Orthorhombic Rh2CdHg3 from first principles

Rh2CdHg3 was built from Rh2AgZn3 (Cmmm) by replacing Ag by Cd, then replacing Zn by Hg.

Method
The geometry is from r2SCAN (our DFT code, 500 eV cutoff) under symmetry constraints. Values from the hybrid HSE06 (our DFT code), PBEsol (our DFT code) and LDA (VASP) follow a separate relaxation.

Computing times, on virtual CPUs of a shared AMD EPYC server
Method | k-points | One run
r2SCAN (our DFT code) | 10×10×11 | 2.5 min on 1 CPU
PBEsol (our DFT code) | 10×10×11 | 78 s on 1 CPU
LDA (VASP) | 10×10×11 | not given
MS0 (VASP) | 10×10×11 | not given
r2SCAN+D3(BJ) (our DFT code) | 10×10×11 | 62 s on 1 CPU
HSE06 (our DFT code) | 8×8×9 | 61 s on 8 CPUs
PBEsol+DMFT (w2dynamics) | 8×8×8 | not given
One run is the wall time to compute the 6-atom cell from scratch, at fixed geometry with those k-points, plus any analysis of its bands, orbitals and charges, which differs between methods. DMFT's k-points and times are for primitive cells, which can have fewer atoms, and one run covers its bands and all the iterations of its loop.

HSE06 tends to make a metal's bands too wide and its moments too large, so a GGA is often nearer to measurement. The density of states is a broadened average over interpolated bands, and can be 20% or more from the value at the Fermi level itself.

Structure
The crystal is orthorhombic (Cmmm). Its primitive cell in extended XYZ format, in Å:
6
Lattice="2.1115 -6.4369 0 2.1115 6.4369 0 0 0 3.9677" pbc="T T T"
Hg 2.112 0 1.984
Hg 2.112 -4.171 1.984
Hg 2.112 4.171 1.984
Rh 2.112 -2.002 0
Rh 2.112 2.002 0
Cd 0 0 0

Stability
At 0 K, r2SCAN finds no imaginary vibration at the zone centre. In r2SCAN it is unstable against its elements.

Properties
Property | Method and value
Formation energy (eV/atom) | r2SCAN gives 0.057, HSE06 gives −0.039, PBEsol gives 0.029, LDA gives 0.033
Volume per atom (Å³) | r2SCAN gives 17.98, HSE06 gives 17.92, PBEsol gives 17.45, LDA gives 17.16
Bulk modulus (GPa) | HSE06 gives 118, PBEsol gives 135
Density of states at E_F (states/eV per atom) | r2SCAN gives 0.35, HSE06 gives 0.28, PBEsol gives 0.37, LDA gives 0.36
Shear modulus (GPa) | HSE06 gives 41, PBEsol gives 43
Debye temperature from elasticity (K) | HSE06 gives 217, PBEsol gives 221
Highest phonon at Γ (cm⁻¹) | r2SCAN gives 160, HSE06 gives 162, PBEsol gives 168

It has no band gap in r2SCAN. It has none in HSE06 either. Local-orbital LDA in the program SIESTA disagrees on the formation energy, giving −0.180 eV/atom. The machine-learned potential PET-MAD-S 1.6 has no result, as it relaxes the parent to another structure. Dynamical mean-field theory (PBEsol+DMFT in w2dynamics; U = 4.5 eV and J = 0.67 eV on Rh d) describes the paramagnet at 600 K. Such results depend on U and J. The paramagnet is a Fermi liquid. It has a mass enhancement of 1.1 and no large unscreened d moment.